Relaxed structures: LaAlWO6

In LaAlWO6, every La atom was replaced by Y or Lu. Each began in the structure of LaAlWO6, and the atoms and the lattice relaxed within its symmetry.

LaAlWO6 (P312), relaxed in mBEEF (VASP):
{"group": "P312", "cell": {"a": 5.064, "c": 5.181}, "sites": [["Al", "1d", "1/3", "2/3", 0.5], ["La", "1a", 0, 0, 0], ["O", "6l", 0.0018, 0.379, 0.7049], ["W", "1f", "2/3", "1/3", 0.5]]}

YAlWO6 (P312), relaxed in mBEEF (VASP):
{"group": "P312", "cell": {"a": 5.009, "c": 4.885}, "sites": [["Al", "1d", "1/3", "2/3", 0.5], ["O", "6l", 0.002, 0.3671, 0.7145], ["W", "1f", "2/3", "1/3", 0.5], ["Y", "1a", 0, 0, 0]]}

LuAlWO6 (P312), relaxed in mBEEF (VASP):
{"group": "P312", "cell": {"a": 4.986, "c": 4.793}, "sites": [["Al", "1d", "1/3", "2/3", 0.5], ["Lu", "1a", 0, 0, 0], ["O", "6l", 0.0021, 0.3625, 0.7179], ["W", "1f", "2/3", "1/3", 0.5]]}

LuAlWO6 (P312), held on the lattice of LaAlWO6, relaxed in mBEEF (VASP):
{"group": "P312", "cell": {"a": 5.064, "c": 5.181}, "sites": [["Al", "1d", "1/3", "2/3", 0.5], ["Lu", "1a", 0, 0, 0], ["O", "6l", 0.3611, 0.0016, 0.7062], ["W", "1f", "2/3", "1/3", 0.5]]}
